Relaxed structures: CTe2

Hydrostatic pressure was applied to CTe2. The atoms and the lattice relaxed at each pressure.

CTe2 (Pa-3), relaxed in r2SCAN+D3(BJ) (our DFT code):
{"group": "Pa-3", "cell": {"a": 7.562}, "sites": [["C", "4a", 0, 0, 0], ["Te", "8c", 0.1454, 0.1454, 0.1454]]}

CTe2 (Pa-3), relaxed in rVV10 (VASP):
{"group": "Pa-3", "cell": {"a": 7.487}, "sites": [["C", "4a", 0, 0, 0], ["Te", "8c", 0.1491, 0.1491, 0.1491]]}

CTe2 (Pa-3), relaxed in PBEsol+D3(BJ) (Quantum ESPRESSO):
{"group": "Pa-3", "cell": {"a": 6.999}, "sites": [["C", "4a", 0, 0, 0], ["Te", "8c", 0.1599, 0.1599, 0.1599]]}

CTe2 (Pa-3), relaxed in HSE06+D3(BJ) (VASP):
{"group": "Pa-3", "cell": {"a": 7.324}, "sites": [["C", "4a", 0, 0, 0], ["Te", "8c", 0.1494, 0.1494, 0.1494]]}

CTe2 (Pa-3), relaxed in rev-vdW-DF2 (CP2K):
{"group": "Pa-3", "cell": {"a": 7.596}, "sites": [["C", "4a", 0, 0, 0], ["Te", "8c", 0.1475, 0.1475, 0.1475]]}

CTe2 (Pa-3), at 1.5 GPa, relaxed in r2SCAN+D3(BJ) (our DFT code):
{"group": "Pa-3", "cell": {"a": 7.232}, "sites": [["C", "4a", 0, 0, 0], ["Te", "8c", 0.1519, 0.1519, 0.1519]]}

CTe2 (Pa-3), at 1.5 GPa, relaxed in rVV10 (VASP):
{"group": "Pa-3", "cell": {"a": 7.231}, "sites": [["C", "4a", 0, 0, 0], ["Te", "8c", 0.1543, 0.1543, 0.1543]]}

CTe2 (Pa-3), at 1.5 GPa, relaxed in HSE06+D3(BJ) (VASP):
{"group": "Pa-3", "cell": {"a": 7.028}, "sites": [["C", "4a", 0, 0, 0], ["Te", "8c", 0.1556, 0.1556, 0.1556]]}

CTe2 (Pa-3), at 1.5 GPa, relaxed in rev-vdW-DF2 (CP2K):
{"group": "Pa-3", "cell": {"a": 7.274}, "sites": [["C", "4a", 0, 0, 0], ["Te", "8c", 0.154, 0.154, 0.154]]}

CTe2 (Pa-3), at 3 GPa, relaxed in r2SCAN+D3(BJ) (our DFT code):
{"group": "Pa-3", "cell": {"a": 7.042}, "sites": [["C", "4a", 0, 0, 0], ["Te", "8c", 0.1559, 0.1559, 0.1559]]}

CTe2 (Pa-3), at 3 GPa, relaxed in rVV10 (VASP):
{"group": "Pa-3", "cell": {"a": 7.065}, "sites": [["C", "4a", 0, 0, 0], ["Te", "8c", 0.1578, 0.1578, 0.1578]]}

CTe2 (Pa-3), at 3 GPa, relaxed in HSE06+D3(BJ) (VASP):
{"group": "Pa-3", "cell": {"a": 6.858}, "sites": [["C", "4a", 0, 0, 0], ["Te", "8c", 0.1595, 0.1595, 0.1595]]}

CTe2 (Pa-3), at 3 GPa, relaxed in rev-vdW-DF2 (CP2K):
{"group": "Pa-3", "cell": {"a": 7.09}, "sites": [["C", "4a", 0, 0, 0], ["Te", "8c", 0.158, 0.158, 0.158]]}

CTe2 (Pa-3), at 6 GPa, relaxed in r2SCAN+D3(BJ) (our DFT code):
{"group": "Pa-3", "cell": {"a": 6.798}, "sites": [["C", "4a", 0, 0, 0], ["Te", "8c", 0.1614, 0.1614, 0.1614]]}

CTe2 (Pa-3), at 6 GPa, relaxed in rVV10 (VASP):
{"group": "Pa-3", "cell": {"a": 6.841}, "sites": [["C", "4a", 0, 0, 0], ["Te", "8c", 0.163, 0.163, 0.163]]}

CTe2 (Pa-3), at 6 GPa, relaxed in PBEsol+D3(BJ) (Quantum ESPRESSO):
{"group": "Pa-3", "cell": {"a": 6.431}, "sites": [["C", "4a", 0, 0, 0], ["Te", "8c", 0.1769, 0.1769, 0.1769]]}

CTe2 (Pa-3), at 6 GPa, relaxed in HSE06+D3(BJ) (VASP):
{"group": "Pa-3", "cell": {"a": 6.633}, "sites": [["C", "4a", 0, 0, 0], ["Te", "8c", 0.1649, 0.1649, 0.1649]]}

CTe2 (Pa-3), at 6 GPa, relaxed in rev-vdW-DF2 (CP2K):
{"group": "Pa-3", "cell": {"a": 6.849}, "sites": [["C", "4a", 0, 0, 0], ["Te", "8c", 0.1635, 0.1635, 0.1635]]}
